Li3AgO3 (P42/mnm)

This crystal was modelled from Li3CuO3 (P42/mnm) by replacing Cu by Ag.

The geometry is from PBE (VASP, 520 eV cutoff) under symmetry constraints. Single-point runs followed with the hybrid HSE06 (VASP) and r2SCAN (Quantum ESPRESSO). Values from the machine-learned potential SevenNet-0 follow a separate relaxation.

Computing times, on virtual CPUs of a shared server
Method | k-points | One run
PBE (VASP) | 2×2×6 | not given
r2SCAN (Quantum ESPRESSO) | 2×2×6 | 6.2 min on 12 CPUs
HSE06 (VASP) | 1×1×3 | not given
SevenNet-0 | n/a | under 1 s on 1 CPU
One run is the wall time to compute the 28-atom cell from scratch, at fixed geometry with those k-points, plus any analysis of its bands, orbitals and charges, which differs between methods.

The HSE06 k-mesh misses a band edge, which was reached by a step of 0.39 eV along the PBE bands. In PBE, the valence edge lies off the points of symmetry and was only roughly located, which at times puts the hole mass 10% or more off.

data_Li3AgO3
_symmetry_space_group_name_H-M 'P42/mnm'
_symmetry_Int_Tables_number 136
_cell_length_a 9.205
_cell_length_b 9.205
_cell_length_c 3.586
_cell_angle_alpha 90
_cell_angle_beta 90
_cell_angle_gamma 90
loop_
_atom_site_label
_atom_site_fract_x
_atom_site_fract_y
_atom_site_fract_z
Li1 0.1694 0.1694 0
Li2 0.1431 0.5922 0
O1 0.3925 0.6075 0
O2 0.1655 0.3825 0
Ag1 0.3832 0.3832 0

Li has 4 O at 1.93 to 2.30 Å; Ag has 4 O at 2.00 to 2.07 Å.

Property | Method and value
Band gap (eV) | PBE gives 1.28, HSE06 gives 2.75, r2SCAN gives 1.48
Formation energy (eV/atom) | PBE gives −1.359, SevenNet-0 gives −1.308
Volume per atom (Å³) | PBE gives 10.85, SevenNet-0 gives 11.09
Mean static permittivity | PBE gives 12.9
Bulk modulus (GPa) | PBE gives 74, SevenNet-0 gives 66
Harmonic-mean electron mass (m_e) | PBE gives 1.133, r2SCAN gives 1.205
Harmonic-mean hole mass (m_e) | PBE gives 1.73, r2SCAN gives 1.77

In PBE the gap is indirect; the valence edge is mainly O p; the conduction edge is mainly O p and Ag d.

At 0 K, PBE finds no imaginary vibration at the zone centre.